Crystal record: In2Tl2Al3Bi7 (R3m)

In2Tl2Al3Bi7 was derived from In2Ga2Al3Sb7 (R3m; itself made from AlSb by substitution) by replacing Ga by Tl, then replacing Sb by Bi.

Method
VASP relaxed the cell in r2SCAN, with PBE PAW potentials (Al, In_d, Tl_d, Bi_d), a 450 eV cutoff, Gaussian smearing of 0.1 eV. A copy was also relaxed with PBEsol (VASP) and the machine-learned potential SevenNet-0.

Computing times, on virtual CPUs of a shared Intel Xeon server
Method | k-points | One run
r2SCAN (VASP) | 8×8×8 | 7.8 min on 16 CPUs
PBEsol (VASP) | 8×8×8 | 4.5 min on 16 CPUs
TM (VASP) | 8×8×8 | 39 min on 16 CPUs
HSE06 (VASP) | 4×4×4 | 84 min on 16 CPUs
SevenNet-0 | n/a | under 1 s on 1 CPU
One run is the wall time to compute the 14-atom cell from scratch, at fixed geometry with those k-points, plus any analysis of its bands, orbitals and charges, which differs between methods.

A machine-learned potential finds that this structure, once disturbed, distorts and gains at least 36 meV per atom. The density of states is a broadened average over interpolated bands, and can be 20% or more from the value at the Fermi level itself.

Structure
data_In2Tl2Al3Bi7
_symmetry_space_group_name_H-M 'R3m'
_symmetry_Int_Tables_number 160
_cell_length_a 4.674
_cell_length_b 4.674
_cell_length_c 80.961
_cell_angle_alpha 90
_cell_angle_beta 90
_cell_angle_gamma 120
loop_
_atom_site_label
_atom_site_fract_x
_atom_site_fract_y
_atom_site_fract_z
Al1 0 0 0.8541
Al2 0 0 0.1429
Al3 0 0 0.4317
Tl1 0 0 0.0012
Tl2 0 0 0.2836
In1 0 0 0.5673
In2 0 0 0.7181
Bi1 0 0 0.9646
Bi2 0 0 0.2469
Bi3 0 0 0.5311
Bi4 0 0 0.82
Bi5 0 0 0.1087
Bi6 0 0 0.3977
Bi7 0 0 0.6821

Stability
At 0 K, SevenNet-0 finds no imaginary vibration in a supercell of 56 atoms. In r2SCAN it is unstable against its elements.

Properties
Method | Formation energy (eV/atom) | Volume per atom (Å³) | Bulk modulus (GPa) | Density of states within 0.4 eV of E_F (states/eV per atom)
r2SCAN | 0.047 | 36.47 | n/a | 0.12
PBEsol | 0.146 | 35.97 | n/a | 0.15
SevenNet-0 | 0.099 | 37.97 | 31 | n/a

It has no band gap in r2SCAN.